Hexagonal Sr3Pb3N2Bi2 from first principles

Sr3Pb3N2Bi2 was built from Sr3NBi (P63/mmc) by making a 1 + 1 superlattice of Sr and Pb (0001) planes (on the ordered crystal's own axes).

Method
r2SCAN: meta-GGA DFT (VASP), gave the structure
PBEsol: plane-wave DFT (VASP), relaxed for itself
PET-OMAD-S: machine-learned potential, relaxed for itself

Computing times, on virtual CPUs of a shared Intel Xeon server
Method | k-points | One run
r2SCAN (VASP) | 5×5×5 | not given
r2SCAN (GPAW) | 5×5×5 | 6.3 min on 8 CPUs
PBEsol (VASP) | 5×5×5 | not given
r2SCAN+rVV10 (VASP) | 5×5×5 | not given
mTASK (VASP) | 5×5×5 | not given
PET-OMAD-S | n/a | under 1 s on 1 CPU
One run is the wall time to compute the 10-atom cell from scratch, at fixed geometry with those k-points, plus any analysis of its bands, orbitals and charges, which differs between methods.

The density of states is a broadened average over interpolated bands, and can be 20% or more from the value at the Fermi level itself.

Structure
The crystal is hexagonal (P-6m2). Its primitive cell in fractional coordinates:
a, b, c = 6.22, 7.201, 7.201 Å; α, β, γ = 60°, 90°, 90°
N 0.5056 0 0
N 0.9944 0 0
Pb 0.75 0.8445 0.311
Pb 0.75 0.311 0.8445
Pb 0.75 0.8445 0.8445
Sr 0.25 0.1576 0.6847
Sr 0.25 0.6847 0.1576
Sr 0.25 0.1576 0.1576
Bi 0.75 0.3333 0.3333
Bi 0.25 0.6667 0.6667

Properties
Property | Method and value
Formation energy (eV/atom) | r2SCAN gives −0.472, PBEsol gives −0.402, PET-OMAD-S gives −0.401
Volume per atom (Å³) | r2SCAN gives 27.93, PBEsol gives 26.81, PET-OMAD-S gives 26.73
Bulk modulus (GPa) | PET-OMAD-S gives 37
Density of states within 0.4 eV of E_F (states/eV per atom) | r2SCAN gives 0.16, PBEsol gives 0.18

It has no band gap in r2SCAN. Local-orbital LDA in the program SIESTA disagrees on the formation energy, giving −0.613 eV/atom.

Stability
At 0 K, PET-OMAD-S finds no imaginary vibration in a supercell of 80 atoms.